Relaxed structures: YLu3O8

In YLu3O8, every Lu atom was replaced by Sc or La. Each began in the structure of YLu3O8, and the atoms and the lattice relaxed within its symmetry.

YLu3O8 (Cm), relaxed in HSE06:
{"group": "Cm", "cell": {"a": 13.328, "b": 3.614, "c": 6.776, "beta": 114.64}, "sites": [["Lu", "2a", 0.1132, 0, 0.9338], ["Lu", "2a", 0.3853, 0.5, 0.0656], ["Lu", "2a", 0.3867, 0, 0.5665], ["O", "2a", 0.0713, 0, 0.2148], ["O", "2a", 0.0722, 0.5, 0.7214], ["O", "2a", 0.226, 0.5, 0.133], ["O", "2a", 0.2282, 0, 0.6346], ["O", "2a", 0.2734, 0, 0.8686], ["O", "2a", 0.276, 0.5, 0.3676], ["O", "2a", 0.4262, 0, 0.2802], ["O", "2a", 0.4267, 0.5, 0.7806], ["Y", "2a", 0.1149, 0.5, 0.4335]]}

YLu3O8 (Cm), relaxed in r2SCAN+D3(BJ):
{"group": "Cm", "cell": {"a": 13.233, "b": 3.603, "c": 6.751, "beta": 114.57}, "sites": [["Lu", "2a", 0.1131, 0, 0.9335], ["Lu", "2a", 0.385, 0.5, 0.0657], ["Lu", "2a", 0.3869, 0, 0.5668], ["O", "2a", 0.0714, 0, 0.2136], ["O", "2a", 0.0727, 0.5, 0.7223], ["O", "2a", 0.2248, 0.5, 0.1306], ["O", "2a", 0.2279, 0, 0.6329], ["O", "2a", 0.2743, 0, 0.8715], ["O", "2a", 0.2778, 0.5, 0.3702], ["O", "2a", 0.4252, 0, 0.2796], ["O", "2a", 0.4258, 0.5, 0.7803], ["Y", "2a", 0.1152, 0.5, 0.433]]}

YSc3O8 (Cm), relaxed in PBEsol:
{"group": "Cm", "cell": {"a": 12.77, "b": 3.447, "c": 6.598, "beta": 115.01}, "sites": [["O", "2a", 0.0756, 0, 0.22], ["O", "2a", 0.078, 0.5, 0.7206], ["O", "2a", 0.219, 0, 0.6276], ["O", "2a", 0.2263, 0.5, 0.1237], ["O", "2a", 0.2658, 0.5, 0.3638], ["O", "2a", 0.2733, 0, 0.871], ["O", "2a", 0.4286, 0, 0.2721], ["O", "2a", 0.4321, 0.5, 0.7996], ["Sc", "2a", 0.1109, 0.5, 0.4323], ["Sc", "2a", 0.1157, 0, 0.9366], ["Sc", "2a", 0.3902, 0.5, 0.0665], ["Y", "2a", 0.3845, 0, 0.5662]]}

YSc3O8 (Cm), relaxed in r2SCAN+D3(BJ):
{"group": "Cm", "cell": {"a": 12.815, "b": 3.449, "c": 6.606, "beta": 114.86}, "sites": [["O", "2a", 0.0676, 0, 0.1997], ["O", "2a", 0.0712, 0.5, 0.7277], ["O", "2a", 0.2266, 0.5, 0.1292], ["O", "2a", 0.2342, 0, 0.6362], ["O", "2a", 0.2735, 0, 0.8762], ["O", "2a", 0.2812, 0.5, 0.3724], ["O", "2a", 0.4223, 0, 0.2798], ["O", "2a", 0.4245, 0.5, 0.7803], ["Sc", "2a", 0.11, 0, 0.9333], ["Sc", "2a", 0.3841, 0.5, 0.0638], ["Sc", "2a", 0.389, 0, 0.5681], ["Y", "2a", 0.1158, 0.5, 0.4334]]}

La3YO8 (Cm), relaxed in PBEsol:
{"group": "Cm", "cell": {"a": 13.8, "b": 4.029, "c": 6.681, "beta": 110.8}, "sites": [["La", "2a", 0.1175, 0, 0.9159], ["La", "2a", 0.3822, 0, 0.5824], ["La", "2a", 0.3862, 0.5, 0.0874], ["O", "2a", 0.0717, 0.5, 0.71], ["O", "2a", 0.0752, 0, 0.2409], ["O", "2a", 0.21, 0, 0.632], ["O", "2a", 0.2113, 0.5, 0.1374], ["O", "2a", 0.279, 0.5, 0.3638], ["O", "2a", 0.2867, 0, 0.8541], ["O", "2a", 0.4325, 0.5, 0.7811], ["O", "2a", 0.4352, 0, 0.2786], ["Y", "2a", 0.1124, 0.5, 0.4165]]}

La3YO8 (Cm), relaxed in r2SCAN:
{"group": "Cm", "cell": {"a": 13.926, "b": 4.057, "c": 6.737, "beta": 110.6}, "sites": [["La", "2a", 0.1137, 0, 0.9121], ["La", "2a", 0.1176, 0.5, 0.4172], ["La", "2a", 0.3826, 0.5, 0.0848], ["O", "2a", 0.0649, 0.5, 0.7213], ["O", "2a", 0.0674, 0, 0.2186], ["O", "2a", 0.2137, 0.5, 0.1462], ["O", "2a", 0.2216, 0, 0.6361], ["O", "2a", 0.2886, 0, 0.8617], ["O", "2a", 0.2895, 0.5, 0.3675], ["O", "2a", 0.4249, 0.5, 0.7591], ["O", "2a", 0.428, 0, 0.2909], ["Y", "2a", 0.3875, 0, 0.5844]]}

La3YO8 (Cm), relaxed in r2SCAN+D3(BJ):
{"group": "Cm", "cell": {"a": 13.88, "b": 4.047, "c": 6.717, "beta": 110.66}, "sites": [["La", "2a", 0.1139, 0, 0.9124], ["La", "2a", 0.1176, 0.5, 0.4176], ["La", "2a", 0.3826, 0.5, 0.0844], ["O", "2a", 0.0649, 0.5, 0.7215], ["O", "2a", 0.0675, 0, 0.2189], ["O", "2a", 0.2136, 0.5, 0.1462], ["O", "2a", 0.2213, 0, 0.6358], ["O", "2a", 0.2889, 0, 0.8615], ["O", "2a", 0.2898, 0.5, 0.368], ["O", "2a", 0.4248, 0.5, 0.7589], ["O", "2a", 0.4279, 0, 0.2906], ["Y", "2a", 0.3872, 0, 0.5841]]}

La3YO8 (Cm), held on the lattice of YLu3O8, relaxed in HSE06:
{"group": "Cm", "cell": {"a": 13.329, "b": 3.613, "c": 6.777, "beta": 114.65}, "sites": [["La", "2a", 0.1129, 0, 0.925], ["La", "2a", 0.1201, 0.5, 0.4284], ["La", "2a", 0.3805, 0.5, 0.0732], ["O", "2a", 0.0673, 0.5, 0.7091], ["O", "2a", 0.0684, 0, 0.2104], ["O", "2a", 0.2165, 0.5, 0.154], ["O", "2a", 0.2286, 0, 0.633], ["O", "2a", 0.2794, 0, 0.8591], ["O", "2a", 0.2918, 0.5, 0.3741], ["O", "2a", 0.4212, 0.5, 0.7693], ["O", "2a", 0.427, 0, 0.2946], ["Y", "2a", 0.3865, 0, 0.57]]}

La3YO8 (Cm), held on the lattice of YLu3O8, relaxed in PBEsol:
{"group": "Cm", "cell": {"a": 13.204, "b": 3.596, "c": 6.752, "beta": 114.81}, "sites": [["La", "2a", 0.1197, 0, 0.9252], ["La", "2a", 0.3797, 0, 0.5734], ["La", "2a", 0.3864, 0.5, 0.0768], ["O", "2a", 0.0734, 0.5, 0.7044], ["O", "2a", 0.0797, 0, 0.2305], ["O", "2a", 0.207, 0, 0.6241], ["O", "2a", 0.2178, 0.5, 0.1395], ["O", "2a", 0.2738, 0.5, 0.3675], ["O", "2a", 0.285, 0, 0.8468], ["O", "2a", 0.4313, 0.5, 0.7914], ["O", "2a", 0.4324, 0, 0.2919], ["Y", "2a", 0.1139, 0.5, 0.4285]]}

La3YO8 (Cm), held on the lattice of YLu3O8, relaxed in r2SCAN:
{"group": "Cm", "cell": {"a": 13.279, "b": 3.612, "c": 6.767, "beta": 114.57}, "sites": [["La", "2a", 0.1194, 0, 0.925], ["La", "2a", 0.3801, 0, 0.5738], ["La", "2a", 0.3861, 0.5, 0.0773], ["O", "2a", 0.0737, 0.5, 0.704], ["O", "2a", 0.0792, 0, 0.2305], ["O", "2a", 0.2072, 0, 0.624], ["O", "2a", 0.2174, 0.5, 0.1401], ["O", "2a", 0.2741, 0.5, 0.3676], ["O", "2a", 0.2845, 0, 0.8465], ["O", "2a", 0.4313, 0.5, 0.7916], ["O", "2a", 0.4328, 0, 0.2919], ["Y", "2a", 0.1142, 0.5, 0.4277]]}

La3YO8 (Cm), held on the lattice of YLu3O8, relaxed in r2SCAN+D3(BJ):
{"group": "Cm", "cell": {"a": 13.233, "b": 3.603, "c": 6.752, "beta": 114.58}, "sites": [["La", "2a", 0.1195, 0, 0.9247], ["La", "2a", 0.3802, 0, 0.5742], ["La", "2a", 0.3858, 0.5, 0.0777], ["O", "2a", 0.0739, 0.5, 0.7037], ["O", "2a", 0.0792, 0, 0.2302], ["O", "2a", 0.207, 0, 0.6239], ["O", "2a", 0.2167, 0.5, 0.1402], ["O", "2a", 0.2747, 0.5, 0.3677], ["O", "2a", 0.2847, 0, 0.8462], ["O", "2a", 0.4312, 0.5, 0.7921], ["O", "2a", 0.4328, 0, 0.2922], ["Y", "2a", 0.1144, 0.5, 0.4273]]}
